Relaxed structures: Cd6SSe2Te3

In Cd6SSe2Te3, one Se atom in 4 was replaced by Cl, As or Sb. All runs used one cell of 24 atoms, in which the atoms and the lattice relaxed.

Cl substituting for Se in Cd6SSe2Te3 (Pmm2), 1 in 4, relaxed in r2SCAN:
24
Lattice="-4.4944 -0.0021 -6.2556 4.4944 -0.0021 -6.2556 0 -13.5624 -0.0044" pbc="T T T"
Cd 0.017 -6.811 -11.164
Cd 0.021 -11.262 -11.027
Cd 0.119 -2.283 -11.029
Te 0.013 -8.99 -9.367
Te -0.022 -4.568 -9.41
Te -0.018 -0.015 -9.393
Cd 2.247 -4.786 -7.765
Cd -2.247 -13.51 -7.661
Cd 2.247 -13.402 -7.741
Cd -2.247 -8.949 -7.68
Cd -2.247 -4.671 -7.662
Cd 2.247 -8.952 -7.636
Se -2.247 -11.245 -6.256
Se -2.247 -2.306 -6.349
Cl 2.247 -2.305 -6.292
Se 2.247 -11.241 -6.21
S -2.247 -6.799 -6.244
S 2.247 -6.795 -6.21
Cd -0.017 -6.809 -4.909
Cd -0.021 -11.259 -4.771
Cd -0.119 -2.281 -4.774
Te 0.022 -4.566 -3.155
Te -0.013 -8.987 -3.111
Te 0.018 -0.013 -3.138

Cl substituting for Se in Cd6SSe2Te3 (Pmm2), 1 in 4, relaxed in PBEsol:
24
Lattice="-4.449 -0.0024 -6.1991 4.449 -0.0024 -6.1991 0 -13.4197 -0.005" pbc="T T T"
Cd 0.016 -6.739 -11.063
Cd 0.021 -11.145 -10.925
Cd 0.116 -2.26 -10.929
Te 0.014 -8.895 -9.283
Te -0.023 -4.523 -9.325
Te -0.02 -0.014 -9.308
Cd 2.224 -13.268 -7.674
Cd 2.224 -4.731 -7.695
Cd -2.224 -13.366 -7.593
Cd -2.224 -8.852 -7.617
Cd 2.224 -8.854 -7.569
Cd -2.224 -4.627 -7.595
Se -2.224 -2.283 -6.294
Se -2.224 -11.123 -6.2
Se 2.224 -11.123 -6.155
S -2.224 -6.73 -6.186
S 2.224 -6.722 -6.153
Cl 2.224 -2.281 -6.233
Cd -0.016 -6.737 -4.864
Cd -0.021 -11.143 -4.726
Cd -0.116 -2.258 -4.729
Te -0.014 -8.892 -3.084
Te 0.023 -4.521 -3.126
Te 0.02 -0.012 -3.109

Cl substituting for Se in Cd6SSe2Te3 (Pmm2), 1 in 4, relaxed in HSE06:
24
Lattice="-4.504 -0.002 -6.2921 4.504 -0.002 -6.2921 0 -13.5405 -0.0042" pbc="T T T"
Cd 0.015 -6.793 -11.225
Cd 0.021 -11.248 -11.084
Cd 0.113 -2.279 -11.099
Te -0.026 -4.557 -9.462
Te 0.009 -8.976 -9.418
Te -0.021 -0.016 -9.441
Cd 2.252 -13.35 -7.813
Cd 2.252 -4.821 -7.834
Cd -2.252 -13.49 -7.708
Cd -2.252 -8.936 -7.728
Cd 2.252 -8.949 -7.701
Cd -2.252 -4.663 -7.708
Se -2.252 -2.299 -6.37
Se -2.252 -11.228 -6.281
S -2.252 -6.792 -6.276
Cl 2.252 -2.258 -6.327
Se 2.252 -11.219 -6.237
S 2.252 -6.808 -6.246
Cd -0.015 -6.791 -4.933
Cd -0.021 -11.246 -4.792
Cd -0.113 -2.277 -4.807
Te 0.026 -4.555 -3.17
Te -0.009 -8.974 -3.126
Te 0.021 -0.014 -3.149

As substituting for Se in Cd6SSe2Te3 (Pmm2), 1 in 4, spin-polarized, relaxed in r2SCAN:
24
Lattice="-4.4618 0.0004 -6.2485 4.4618 0.0004 -6.2485 0 -13.4237 0.0008" pbc="T T T"
Cd 0.009 -6.697 -11.146
Cd -0.014 -2.256 -11.086
Cd 0.009 -11.179 -11.027
Te 0.002 -8.898 -9.383
Te 0.038 -4.507 -9.376
Te 0.038 -0.015 -9.37
Cd -2.231 -8.854 -7.672
Cd 2.231 -8.852 -7.675
Cd -2.231 -4.563 -7.715
Cd -2.231 -0.009 -7.717
Cd 2.231 -4.53 -7.557
Cd 2.231 -0.036 -7.559
Se -2.231 -11.155 -6.273
S -2.231 -6.702 -6.256
Se -2.231 -2.279 -6.282
Se 2.231 -11.128 -6.249
S 2.231 -6.732 -6.228
As 2.231 -2.278 -6.234
Cd -0.009 -6.697 -4.898
Cd -0.009 -11.179 -4.779
Cd 0.014 -2.256 -4.837
Te -0.002 -8.899 -3.134
Te -0.038 -4.507 -3.128
Te -0.038 -0.016 -3.122

As substituting for Se in Cd6SSe2Te3 (Pmm2), 1 in 4, spin-polarized, relaxed in PBEsol:
24
Lattice="-4.4151 0.0023 -6.1949 4.4151 0.0023 -6.1949 0 -13.2895 0.0049" pbc="T T T"
Cd 0.008 -6.624 -11.047
Cd -0.017 -2.232 -10.982
Cd 0.007 -11.064 -10.929
Te 0.001 -8.805 -9.301
Te 0.039 -4.457 -9.293
Te 0.038 -0.012 -9.291
Cd -2.208 -0.011 -7.653
Cd -2.208 -8.76 -7.604
Cd 2.208 -8.759 -7.608
Cd -2.208 -4.515 -7.649
Cd 2.208 -4.484 -7.493
Cd 2.208 -0.04 -7.501
Se -2.208 -11.042 -6.218
Se 2.208 -11.018 -6.198
S 2.208 -6.661 -6.173
S -2.208 -6.631 -6.198
Se -2.208 -2.255 -6.223
As 2.208 -2.255 -6.18
Cd -0.008 -6.627 -4.852
Cd 0.017 -2.234 -4.787
Cd -0.007 -11.066 -4.734
Te -0.001 -8.807 -3.106
Te -0.039 -4.46 -3.098
Te -0.038 -0.014 -3.096

Sb substituting for Se in Cd6SSe2Te3 (Pmm2), 1 in 4, spin-polarized, relaxed in r2SCAN:
24
Lattice="-4.4925 -0.0021 -6.255 4.4925 -0.0021 -6.255 0 -13.5555 -0.0045" pbc="T T T"
Cd 0.019 -6.789 -11.166
Cd 0.026 -11.277 -11.044
Cd 0.128 -2.28 -11.022
Te 0.044 -13.544 -9.384
Te 0.007 -8.991 -9.395
Te 0.041 -4.589 -9.396
Cd -2.246 -13.539 -7.745
Cd -2.246 -8.944 -7.7
Cd 2.246 -8.944 -7.701
Cd -2.246 -4.641 -7.743
Cd 2.246 -13.42 -7.588
Cd 2.246 -4.736 -7.597
Se -2.246 -2.306 -6.352
Se -2.246 -11.258 -6.296
S -2.246 -6.782 -6.278
Se 2.246 -11.166 -6.214
S 2.246 -6.867 -6.207
Sb 2.246 -2.302 -6.244
Cd -0.019 -6.787 -4.911
Cd -0.026 -11.274 -4.789
Cd -0.128 -2.278 -4.767
Te -0.044 -13.542 -3.129
Te -0.007 -8.989 -3.14
Te -0.041 -4.587 -3.141

Sb substituting for Se in Cd6SSe2Te3 (Pmm2), 1 in 4, spin-polarized, relaxed in PBEsol:
24
Lattice="-4.4441 0.0008 -6.2043 4.4441 0.0008 -6.2043 0 -13.4081 0.0018" pbc="T T T"
Cd 0.016 -6.705 -11.07
Cd 0.02 -11.151 -10.949
Cd 0.115 -2.252 -10.924
Te 0.041 -13.395 -9.304
Te 0.003 -8.888 -9.318
Te 0.04 -4.529 -9.314
Cd -2.222 -13.395 -7.674
Cd -2.222 -4.585 -7.674
Cd -2.222 -8.84 -7.63
Cd 2.222 -8.841 -7.641
Cd 2.222 -13.293 -7.53
Cd 2.222 -4.671 -7.534
Se -2.222 -2.278 -6.288
Se -2.222 -11.134 -6.239
Se 2.222 -11.051 -6.176
S 2.222 -6.783 -6.161
S -2.222 -6.701 -6.219
Sb 2.222 -2.275 -6.191
Cd -0.016 -6.705 -4.866
Cd -0.02 -11.152 -4.745
Cd -0.115 -2.253 -4.72
Te -0.041 -13.395 -3.1
Te -0.003 -8.888 -3.114
Te -0.04 -4.53 -3.11

Sb substituting for Se in Cd6SSe2Te3 (Pmm2), 1 in 4, spin-polarized, relaxed in HSE06:
24
Lattice="-4.5057 -0.0028 -6.2591 4.5057 -0.0028 -6.2591 0 -13.5711 -0.0061" pbc="T T T"
Cd 0.021 -6.798 -11.166
Cd 0.028 -11.291 -11.045
Cd 0.141 -2.283 -11.039
Te 0.044 -13.566 -9.391
Te 0.008 -9.002 -9.398
Te 0.039 -4.591 -9.403
Cd -2.253 -13.55 -7.758
Cd -2.253 -4.651 -7.753
Cd -2.253 -8.956 -7.708
Cd 2.253 -8.956 -7.704
Cd 2.253 -13.417 -7.603
Cd 2.253 -4.759 -7.612
Se -2.253 -2.308 -6.365
Se -2.253 -11.271 -6.297
S -2.253 -6.792 -6.282
Sb 2.253 -2.306 -6.253
Se 2.253 -11.177 -6.209
S 2.253 -6.878 -6.208
Cd -0.021 -6.795 -4.907
Cd -0.028 -11.289 -4.786
Cd -0.141 -2.281 -4.78
Te -0.044 -13.563 -3.132
Te -0.008 -8.999 -3.138
Te -0.039 -4.589 -3.144
